Relaxed structures: AlB4N3P2

In AlB4N3P2, one P atom in 10 was replaced by Si or Ge. All runs used one cell of 50 atoms, in which the atoms and the lattice relaxed.

Ge substituting for P in AlB4N3P2 (Imm2), 1 in 10, relaxed in PBEsol:
50
Lattice="-5.9103 -0.0004 4.2256 2.9524 0.0007 8.4481 -4.4306 7.4107 -2.1109" pbc="T T T"
B -2.962 4.18 -0.037
N 0.016 0.018 0.838
N -2.951 2.995 1.073
P -5.92 5.696 1.137
P -2.947 5.692 1.138
Al -1.479 0.001 1.852
B -1.469 3.209 2.046
B -4.45 3.199 2.053
B -7.401 5.847 2.328
B -4.434 5.849 2.318
N -7.384 7.379 2.917
P -1.485 1.715 3.247
N -7.391 4.413 3.189
N -4.447 4.376 3.163
N -1.456 4.386 3.157
P -4.436 1.703 3.262
B -2.963 4.147 4.132
B -5.888 4.187 4.17
B -2.956 1.544 4.432
B -5.91 1.561 4.435
B -0.009 1.572 4.41
N -0.014 0.022 4.984
N -5.907 3.005 5.295
N -2.957 2.986 5.299
N -0.014 3.012 5.307
Ge -2.952 5.718 5.309
P -5.856 5.701 5.358
Al 1.481 0.047 6.005
Al -4.413 0.013 6.097
Al -1.463 0.002 6.063
B -4.426 3.228 6.281
B -1.475 3.223 6.281
B -7.37 5.846 6.535
B -4.454 5.868 6.646
B -1.462 5.868 6.648
N -4.444 4.411 7.446
N -1.468 4.402 7.447
P -4.432 1.736 7.476
P -1.472 1.717 7.463
P 1.475 1.711 7.473
B -5.929 4.186 8.405
B -2.956 4.184 8.422
B -2.947 1.571 8.631
B -0.005 1.556 8.653
N -2.936 0.015 9.201
N -0.019 0.015 9.283
N -2.947 2.999 9.528
P -5.962 5.696 9.595
Al -1.511 0.001 10.311
B -4.444 3.224 10.531

Ge substituting for P in AlB4N3P2 (Imm2), 1 in 10, relaxed in r2SCAN:
50
Lattice="-5.9666 0.0008 4.2353 2.9718 0.0012 8.4552 -4.4694 7.4456 -2.1088" pbc="T T T"
B -2.987 4.207 -0.012
N 0.016 0.01 0.856
N -2.971 3.013 1.071
P -5.976 5.738 1.142
P -2.975 5.732 1.144
Al -1.492 0.001 1.842
B -4.508 3.21 2.081
B -1.489 3.22 2.07
B -7.471 5.871 2.324
B -4.478 5.866 2.309
N -7.454 7.413 2.945
P -1.501 1.71 3.246
N -7.463 4.437 3.196
N -4.497 4.394 3.169
N -1.462 4.407 3.156
P -4.479 1.697 3.264
B -5.94 4.214 4.2
B -3.008 4.174 4.175
B -5.964 1.58 4.428
B -2.985 1.567 4.422
B -0.013 1.585 4.4
N -0.018 0.025 5.009
N -5.958 3.021 5.299
N -2.987 2.999 5.304
N -0.023 3.029 5.307
Ge -2.984 5.764 5.312
P -5.915 5.742 5.364
Al 1.491 0.049 5.998
Al -4.456 0.012 6.095
Al -1.48 0.005 6.058
B -4.477 3.236 6.315
B -1.496 3.229 6.307
B -7.439 5.86 6.536
B -4.498 5.884 6.642
B -1.483 5.883 6.642
N -4.49 4.432 7.45
P -4.478 1.73 7.487
P -1.491 1.713 7.471
P 1.483 1.707 7.476
N -1.488 4.424 7.45
B -5.997 4.215 8.437
B -2.985 4.213 8.454
B -2.977 1.586 8.629
B -0.008 1.576 8.646
N -2.969 0.02 9.234
N -0.025 0.008 9.309
N -2.974 3.018 9.537
P -6.023 5.738 9.606
Al -1.527 0.003 10.309
B -4.502 3.24 10.574
